Crystal record: Mo3W3Pt2 (C2)

This crystal was modelled from Mo3Ag (P2/m; itself made from Mo by substitution) by replacing Ag by Pt, then replacing 50% of the Mo by W in an ordered pattern.

The geometry is from r2SCAN (500 eV cutoff) under symmetry constraints. Values from the hybrid HSE06 and PBEsol follow a separate relaxation.

Computing times, on virtual CPUs of a shared AMD EPYC server
Method | k-points | One run
r2SCAN | 9×9×7 | 3.5 min on 1 CPU
PBEsol | 9×9×7 | 2 min on 1 CPU
r2SCAN+SOC | 9×9×7 | 2.4 min on 4 CPUs
HSEsol | 7×7×6 | 88 s on 6 CPUs
HSE06 | 7×7×6 | 88 s on 6 CPUs
One run is the wall time to compute the 8-atom cell from scratch, at fixed geometry with those k-points, plus any analysis of its bands, orbitals and charges, which differs between methods.

HSE06 tends to make a metal's bands too wide and its moments too large, so a GGA is often nearer to measurement. The density of states is a broadened average over interpolated bands, and can be 20% or more from the value at the Fermi level itself.

The crystal is monoclinic (C2). Its primitive cell in JSON:
{"lattice_angstrom": [[-2.6783, 4.19, 0.2594], [-2.6783, -4.19, 0.2594], [1.2792, 0.0, 5.452]], "species": ["W", "W", "W", "Mo", "Mo", "Mo", "Pt", "Pt"], "fractional": [[0.0014, 0.9986, 0.0], [0.9606, 0.4619, 0.2459], [0.5381, 0.0394, 0.7541], [0.499, 0.501, 0.0], [0.4626, 0.9616, 0.2454], [0.0384, 0.5374, 0.7546], [0.0008, 0.9992, 0.5], [0.4992, 0.5008, 0.5]]}

Property | Method and value
Formation energy (eV/atom) | r2SCAN gives 0.049, HSE06 gives 0.058, PBEsol gives 0.019
Volume per atom (Å³) | r2SCAN gives 15.64, HSE06 gives 15.49, PBEsol gives 15.40
Bulk modulus (GPa) | HSE06 gives 297, PBEsol gives 295
Density of states within 0.4 eV of E_F (states/eV per atom) | r2SCAN gives 0.75, HSE06 gives 0.60, PBEsol gives 0.79

It has no band gap in r2SCAN, and the states at the Fermi level are mainly Mo d and W d. It has none in HSEsol or HSE06 either. The force field EAM has no result, as it relaxes the crystal to another structure.

At 0 K, r2SCAN finds no imaginary vibration at the zone centre. In r2SCAN it is unstable against its elements.